Relaxed structures: MoMnAs

Films of MoMnAs with (110) faces were cut to different thicknesses. Each has the bulk's composition, and bare surfaces. Indices refer to the conventional cell of the ordered crystal (F-43m). The in-plane lattice was held at the bulk's, and all atoms relaxed.

The (110) surface of MoMnAs (F-43m), 5.9 Å film, spin-polarized, relaxed in r2SCAN (doubtful):
9
Lattice="5.6089 0 0 0 3.9661 0 0 0 16.9524" pbc="T T F"
Mn 4.179 0 6.344
Mo 2.68 1.983 6.407
As 0.054 1.983 6.452
Mo 0.04 0 8.476
As 2.883 0 8.476
Mn 1.482 1.983 8.476
As 0.054 1.983 10.501
Mo 2.68 1.983 10.545
Mn 4.179 0 10.608

The (110) surface of MoMnAs (F-43m), 5.9 Å film, spin-polarized, relaxed in PBEsol (doubtful):
9
Lattice="5.5803 0 0 0 3.9458 0 0 0 16.9524" pbc="T T F"
As 0.023 1.973 6.483
Mo 2.733 1.973 6.534
Mn 4.144 0 6.568
Mo 0.045 0 8.476
As 2.806 0 8.476
Mn 1.484 1.973 8.476
Mn 4.144 0 10.384
Mo 2.733 1.973 10.418
As 0.023 1.973 10.47

The (110) surface of MoMnAs (F-43m), 7.9 Å film, relaxed in r2SCAN:
12
Lattice="5.6089 0 0 0 3.9661 0 0 0 18.9286" pbc="T T F"
As 0.014 1.983 6.465
Mn 4.128 0 6.589
Mo 2.762 1.983 6.551
Mo 0.041 0 8.393
Mn 1.449 1.983 8.447
As 2.825 0 8.534
As 0.021 1.983 10.394
Mn 4.254 0 10.482
Mo 2.845 1.983 10.535
Mn 1.323 1.983 12.339
Mo 5.566 0 12.378
As 2.818 0 12.463

The (110) surface of MoMnAs (F-43m), 7.9 Å film, relaxed in PBEsol:
12
Lattice="5.5803 0 0 0 3.9458 0 0 0 18.9286" pbc="T T F"
As 0.016 1.973 6.46
Mn 4.104 0 6.632
Mo 2.773 1.973 6.561
Mo 0.033 0 8.392
Mn 1.437 1.973 8.443
As 2.798 0 8.563
As 0.008 1.973 10.365
Mn 4.227 0 10.486
Mo 2.823 1.973 10.536
Mn 1.314 1.973 12.297
Mo 5.563 0 12.367
As 2.806 0 12.468

The (110) surface of MoMnAs (F-43m), 9.9 Å film, spin-polarized, relaxed in r2SCAN (doubtful):
15
Lattice="5.6089 0 0 0 3.9661 0 0 0 20.9048" pbc="T T F"
Mn 4.134 0 6.356
As 0.011 1.983 6.43
Mo 2.634 1.983 6.486
Mo 0.05 0 8.441
As 2.861 0 8.479
Mn 1.451 1.983 8.48
Mn 4.268 0 10.452
As 0.038 1.983 10.452
Mo 2.859 1.983 10.452
As 2.861 0 12.426
Mn 1.451 1.983 12.425
Mo 0.05 0 12.464
Mo 2.634 1.983 14.419
Mn 4.134 0 14.548
As 0.011 1.983 14.474

The (110) surface of MoMnAs (F-43m), 9.9 Å film, spin-polarized, relaxed in PBEsol (doubtful):
15
Lattice="5.5803 0 0 0 3.9458 0 0 0 20.9048" pbc="T T F"
As 0.006 1.973 6.476
Mn 4.107 0 6.554
Mo 2.706 1.973 6.561
Mo 0.026 0 8.431
As 2.811 0 8.508
Mn 1.446 1.973 8.479
Mn 4.227 0 10.452
As 0.035 1.973 10.452
Mo 2.83 1.973 10.452
As 2.811 0 12.397
Mn 1.446 1.973 12.426
Mo 0.026 0 12.474
Mo 2.706 1.973 14.344
Mn 4.107 0 14.35
As 0.006 1.973 14.428

The (110) surface of MoMnAs (F-43m), 11.9 Å film, spin-polarized, relaxed in r2SCAN (doubtful):
18
Lattice="5.6089 0 0 0 3.9661 0 0 0 22.881" pbc="T T F"
Mn 4.122 0 6.34
As 5.606 1.983 6.433
Mo 2.615 1.983 6.482
Mo 0.036 0 8.441
As 2.853 0 8.474
Mn 1.448 1.983 8.472
Mn 4.26 0 10.438
As 0.047 1.983 10.45
Mo 2.851 1.983 10.457
Mo 0.047 0 12.424
As 2.851 0 12.431
Mn 1.456 1.983 12.443
Mn 4.252 0 14.409
As 0.049 1.983 14.407
Mo 2.84 1.983 14.44
As 2.801 0 16.448
Mo 5.419 0 16.399
Mn 1.318 1.983 16.541

The (110) surface of MoMnAs (F-43m), 11.9 Å film, spin-polarized, relaxed in PBEsol (doubtful):
18
Lattice="5.5803 0 0 0 3.9458 0 0 0 22.881" pbc="T T F"
As 5.579 1.973 6.473
Mn 4.106 0 6.554
Mo 2.708 1.973 6.572
Mo 0.019 0 8.426
As 2.804 0 8.516
Mn 1.435 1.973 8.474
As 0.028 1.973 10.435
Mn 4.216 0 10.464
Mo 2.821 1.973 10.478
Mo 0.031 0 12.403
As 2.818 0 12.446
Mn 1.426 1.973 12.417
Mn 4.225 0 14.407
As 0.014 1.973 14.365
Mo 2.809 1.973 14.455
Mo 5.498 0 16.309
Mn 1.316 1.973 16.327
As 2.789 0 16.408
